Crystal record: Mg2Cu6C (Fm-3m)

Mg2Cu6C was derived from Mg2Rh6C (Fm-3m) by replacing Rh by Cu.

Structure relaxed by r2SCAN in our DFT code. Relaxed separately: the hybrid HSE06 (our DFT code) and PBEsol (our DFT code).

Computing times, on virtual CPUs of a shared AMD EPYC server
Method | k-points | One run
r2SCAN (our DFT code) | 8×8×8 | 36 s on 1 CPU
PBEsol (our DFT code) | 8×8×8 | 18 s on 1 CPU
SCAN+rVV10 (VASP) | 8×8×8 | not given
SCAN (VASP) | 8×8×8 | not given
HSE12 (our DFT code) | 8×8×8 | 31 s on 12 CPUs
HSE06 (our DFT code) | 8×8×8 | 28 s on 12 CPUs
One run is the wall time to compute the 9-atom cell from scratch, at fixed geometry with those k-points, plus any analysis of its bands, orbitals and charges, which differs between methods.

The formation energy's elemental references include diamond-cubic C. The resistivity is only the part that phonons cause in a perfect, ordered crystal, by the Boltzmann equation with harmonic phonons and no thermal expansion. In tests, half of 74 compounds measured 1.1 to 2 times r2SCAN's value, or 1.2 to 2.1 times PBEsol's, in part from their defects. A quarter measured more, carbides often several times as much, and a few about a third less than was computed. HSE06 tends to make a metal's bands too wide and its moments too large, so a GGA is often nearer to measurement.

The crystal is cubic (Fm-3m). Its primitive cell in extended XYZ format, in Å:
9
Lattice="0 3.814 3.814 3.814 0 3.814 3.814 3.814 0" pbc="T T T"
C 0 0 0
Mg 1.907 1.907 1.907
Mg 5.721 5.721 5.721
Cu 1.968 3.814 3.814
Cu 5.66 3.814 3.814
Cu 3.814 1.968 3.814
Cu 3.814 5.66 3.814
Cu 3.814 3.814 1.968
Cu 3.814 3.814 5.66

Property | Method and value
Formation energy (eV/atom) | r2SCAN gives 0.172, HSE06 gives 0.204, PBEsol gives 0.159
Volume per atom (Å³) | r2SCAN gives 12.33, HSE06 gives 12.72, PBEsol gives 12.17
Resistivity from phonons at 300 K (mean over directions), in μΩ cm | r2SCAN gives 25.6, PBEsol gives 23.3
Bulk modulus (GPa) | PBEsol gives 127

It has no band gap in r2SCAN. It has none in HSE12 or HSE06 either.

At 0 K, r2SCAN finds no imaginary vibration in a supercell of 72 atoms. In r2SCAN it is unstable against its elements.